Relaxed structures: SiGe

Films of SiGe with (11-20) faces were cut to different thicknesses. Hydrogen caps every broken bond. Indices refer to the conventional cell of the ordered crystal (R-3m). On the cubic axes of the simpler crystal in which Si and Ge aren't told apart, (11-20) is of the type {110}. The in-plane lattice was held at the bulk's, and all atoms relaxed.

The (11-20) surface of SiGe (R-3m), 4.0 Å film, hydrogen-capped, relaxed in PBE (GPAW):
16
Lattice="6.8656 -0.0015 0 -2.2952 6.4835 0 0 0 17.5292" pbc="T T F"
H 0.724 3.124 6.537
H 3.847 3.358 6.537
H 1.603 0.067 6.56
H 2.968 6.415 6.56
Si 4.533 0.412 7.786
Ge 4.562 2.818 7.82
Ge 0.009 3.664 7.82
Si 0.037 6.07 7.786
Ge 1.156 0.422 9.709
Si 1.185 2.828 9.743
Si 3.386 3.654 9.743
Ge 3.414 6.06 9.709
H 4.994 0.116 10.992
H 4.115 3.173 10.969
H 0.455 3.309 10.969
H -0.424 6.366 10.992

The (11-20) surface of SiGe (R-3m), 5.9 Å film, hydrogen-capped, relaxed in PBE (GPAW):
20
Lattice="6.8656 -0.0015 0 -2.2952 6.4835 0 0 0 19.5094" pbc="T T F"
H 0.729 3.135 6.524
H 3.842 3.347 6.524
H 1.602 0.082 6.572
H 2.969 6.4 6.572
Si 4.538 0.406 7.797
Ge 4.561 2.817 7.812
Ge 0.01 3.665 7.812
Si 0.033 6.076 7.797
Ge 1.174 0.413 9.755
Si 1.177 2.839 9.755
Si 3.394 3.643 9.755
Ge 3.396 6.069 9.755
Si 4.538 0.406 11.712
Ge 4.561 2.817 11.698
Ge 0.01 3.665 11.698
Si 0.033 6.076 11.712
H 1.602 0.082 12.938
H 2.969 6.4 12.938
H 0.729 3.135 12.986
H 3.842 3.347 12.986

The (11-20) surface of SiGe (R-3m), 7.9 Å film, hydrogen-capped, relaxed in PBE (GPAW):
24
Lattice="6.8656 -0.0015 0 -2.2952 6.4835 0 0 0 21.4896" pbc="T T F"
H 0.732 3.129 6.528
H 3.838 3.353 6.528
H 1.597 0.082 6.567
H 2.973 6.4 6.567
Si 4.537 0.406 7.79
Ge 4.561 2.816 7.812
Ge 0.009 3.666 7.812
Si 0.034 6.076 7.79
Ge 1.176 0.413 9.754
Si 1.173 2.842 9.761
Si 3.397 3.64 9.761
Ge 3.394 6.069 9.754
Si 4.545 0.398 11.728
Ge 4.542 2.828 11.736
Ge 0.028 3.654 11.736
Si 0.026 6.084 11.728
Ge 1.157 0.424 13.678
Si 1.181 2.834 13.7
Si 3.389 3.648 13.7
Ge 3.414 6.058 13.678
H 4.121 3.159 14.923
H 0.45 3.323 14.923
H 4.986 0.112 14.961
H -0.416 6.37 14.961
